Relaxed structures: NbMoSe4

Sheets with different numbers of (100) layers were taken from layered NbMoSe4, stacked as in the bulk. Indices refer to the conventional cell of the ordered crystal (Cm). On the hexagonal axes of the simpler crystal in which Nb and Mo aren't told apart, (100) is of the type {0001}. Each sheet stands free in vacuum, and its atoms and in-plane lattice relaxed.

NbMoSe4 (Cm), relaxed in vdW-DF-cx (SIESTA):
{"group": "Cm", "cell": {"a": 12.81, "b": 3.388, "c": 5.873, "beta": 98.87}, "sites": [["Mo", "2a", 0.0004, 0.5, 0.5041], ["Nb", "2a", 0.0005, 0, 0.9958], ["Se", "2a", 0.1317, 0, 0.3809], ["Se", "2a", 0.1349, 0.5, 0.8756], ["Se", "2a", 0.3657, 0, 0.7853], ["Se", "2a", 0.3688, 0.5, 0.2923]]}

A sheet of NbMoSe4 (Cm), 1 layer, relaxed in PBE+D3(BJ) (GPAW):
6
Lattice="5.8237 0 0 0 3.3618 0 0 0 16.3754" pbc="T T F"
Se 3.858 0 6.528
Se 0.992 1.681 6.495
Nb 0.024 0 8.187
Mo 2.895 1.681 8.187
Se 3.858 0 9.846
Se 0.992 1.681 9.879

A sheet of NbMoSe4 (Cm), 1 layer, relaxed in vdW-DF-cx (SIESTA):
6
Lattice="5.8713 0 0 0 3.3896 0 0 0 16.3754" pbc="T T F"
Se 3.892 0 6.517
Se 0.997 1.695 6.483
Nb 0.028 0 8.187
Mo 2.916 1.695 8.187
Se 3.892 0 9.857
Se 0.997 1.695 9.891

A sheet of NbMoSe4 (Cm), 2 layers, relaxed in PBE+D3(BJ) (GPAW):
12
Lattice="5.8114 0 0 0 3.3534 0 0 0 22.5407" pbc="T T F"
Se 3.844 0 6.509
Se 0.99 1.677 6.461
Nb 0.024 0 8.163
Mo 2.881 1.677 8.176
Se 3.854 0 9.818
Se 0.982 1.677 9.854
Se 0.02 0 12.688
Se 2.889 1.677 12.719
Mo 1.922 0 14.363
Nb 4.868 1.677 14.373
Se 2.88 1.677 16.034
Se 0.026 0 16.077

A sheet of NbMoSe4 (Cm), 2 layers, relaxed in vdW-DF-cx (SIESTA):
12
Lattice="5.8688 0 0 0 3.3878 0 0 0 22.5407" pbc="T T F"
Se 3.889 0 6.428
Se 0.999 1.694 6.388
Nb 0.028 0 8.094
Mo 2.913 1.694 8.106
Se 3.895 0 9.764
Se 0.993 1.694 9.797
Se 0.014 0 12.744
Se 2.916 1.694 12.774
Mo 1.937 0 14.433
Nb 4.915 1.694 14.443
Se 2.909 1.694 16.113
Se 0.02 0 16.152
